Trigonal Ag3BrI2 from first principles

This crystal was built from K3BrI2 (P-3m1) by replacing K by Ag.

Method
GPAW relaxed the cell in PBE, with GPAW's PBE PAW data sets, plane waves to 500 eV, Gaussian smearing of 0.02 eV. That geometry also served for the hybrid HSE06 (PySCF) and r2SCAN (VASP). A copy was also relaxed with the machine-learned potential MACE-MPA-0.

Computing times, on virtual CPUs of a shared server
Method | k-points | One run
PBE (GPAW) | 6×6×2 | 51 s on 2 CPUs
r2SCAN (VASP) | 6×6×2 | not given
HSE06 (PySCF) | 3×3×1 | not given
MACE-MPA-0 | n/a | under 1 s on 1 CPU
One run is the wall time to compute the 6-atom cell from scratch, at fixed geometry with those k-points, plus any analysis of its bands, orbitals and charges, which differs between methods.

The HSE06 k-mesh misses a band edge, which was reached by a step of 0.18 eV along the PBE bands. Spin-orbit coupling is left out of the properties listed below, though the crystal holds I. The formation energy's elemental references include the Br2 molecule and the I2 molecule.

Properties
Property | Method and value
Band gap (eV) | PBE gives 0.77, HSE06 gives 1.39, r2SCAN gives 1.36
Formation energy (eV/atom) | PBE gives −0.309, MACE-MPA-0 gives −0.357
Volume per atom (Å³) | PBE gives 27.86, MACE-MPA-0 gives 27.82
Bulk modulus (GPa) | PBE gives 36, MACE-MPA-0 gives 36
Harmonic-mean electron mass (m_e) | PBE gives 0.168, r2SCAN gives 0.193
Harmonic-mean hole mass (m_e) | r2SCAN gives 0.50

In PBE the gap is indirect; the valence edge is mainly Ag d and I p; the conduction edge is mainly Ag s and I s.

Stability
At 0 K, PBE finds no imaginary vibration at the zone centre.

Structure
The crystal is trigonal (P-3m1). Its primitive cell in POSCAR format:
Ag3BrI2
1.0
4.3022 0 0
-2.1511 3.7258 0
0 0 10.4277
Ag Br I
3 1 2
Direct
0 0 0.5
0.3333 0.6667 0.1577
0.6667 0.3333 0.8423
0 0 0
0.3333 0.6667 0.6735
0.6667 0.3333 0.3265